Ca4In (I4/m)

This crystal was built from Ca4Mg (C2/m) by replacing Mg by In.

How was it computed?
Structure relaxed by r2SCAN in our DFT code. Also run on that structure: PBEsol+D3(BJ)+SOC (GPAW). Relaxed separately: the hybrid HSE06 (our DFT code) and PBEsol (our DFT code).

Computing times, on virtual CPUs of a shared AMD EPYC server
Method | k-points | One run
r2SCAN (our DFT code) | 10×10×10 | 76 s on 1 CPU
PBEsol (our DFT code) | 10×10×10 | 59 s on 1 CPU
PBEsol+D3(BJ)+SOC (GPAW) | 10×10×10 | not given
r2SCAN (our DFT code, second run) | 10×10×10 | 64 s on 1 CPU
TM (VASP) | 10×10×10 | not given
HSE06 (our DFT code) | 8×8×8 | 37 s on 8 CPUs
One run is the wall time to compute the 5-atom cell from scratch, at fixed geometry with those k-points, plus any analysis of its bands, orbitals and charges, which differs between methods.

HSE06 tends to make a metal's bands too wide and its moments too large, so a GGA is often nearer to measurement. The density of states is a broadened average over interpolated bands, and can be 20% or more from the value at the Fermi level itself.

Where are the atoms?
The crystal is tetragonal (I4/m). Its primitive cell in extended XYZ format, in Å:
5
Lattice="0 -3.8368 0 -6.9485 1.9184 0.0431 -0.0431 1.9184 -6.9485" pbc="T T T"
In 0 0 0
Ca -2.348 -1.918 -1.328
Ca -4.643 1.918 -5.577
Ca -5.62 0 -2.305
Ca -1.371 0 -4.6

What does the calculation predict?
Property | Method and value
Formation energy (eV/atom) | r2SCAN gives −0.236, HSE06 gives −0.196, PBEsol gives −0.205
Volume per atom (Å³) | r2SCAN gives 37.05, HSE06 gives 37.71, PBEsol gives 35.26
Bulk modulus (GPa) | HSE06 gives 21, PBEsol gives 23
Density of states at E_F (states/eV per atom) | r2SCAN gives 0.83, HSE06 gives 0.71, PBEsol gives 0.92, PBEsol+D3(BJ)+SOC gives 0.94
Shear modulus (GPa) | PBEsol gives 9
Debye temperature from elasticity (K) | PBEsol gives 188
Highest phonon at Γ (cm⁻¹) | r2SCAN gives 165, HSE06 gives 167, PBEsol gives 165

It has no band gap in r2SCAN. It has none in HSE06 either.

What is known of its stability?
At 0 K, r2SCAN finds no imaginary vibration at the zone centre, though the machine-learned potential PET-OMAD-S finds it unstable against strain.